Relaxed structures: GaSb

One point defect at a time was put into GaSb: Ga vacancy; Sb vacancy; Ga-on-Sb antisite. The perfect cell has 32 atoms. Its lattice was held, and the atoms relaxed.

A neutral Sb vacancy in GaSb (F-43m), 32-atom cell, relaxed in PBEsol (GPAW):
{"group": "I-43m", "cell": {"a": 12.223}, "sites": [["Ga", "8c", 0.0915, 0.0915, 0.0915], ["Ga", "24g", 0.1272, 0.3714, 0.3714], ["Sb", "6b", 0, 0, 0.5], ["Sb", "24g", 0.0041, 0.2418, 0.2418]]}

A neutral Ga-on-Sb antisite in GaSb (F-43m), 32-atom cell, relaxed in PBEsol (GPAW):
{"group": "I-43m", "cell": {"a": 12.223}, "sites": [["Ga", "2a", 0, 0, 0], ["Ga", "8c", 0.1167, 0.1167, 0.1167], ["Ga", "24g", 0.1252, 0.1252, 0.6263], ["Sb", "6b", 0, 0, 0.5], ["Sb", "24g", 0.0017, 0.2484, 0.2484]]}
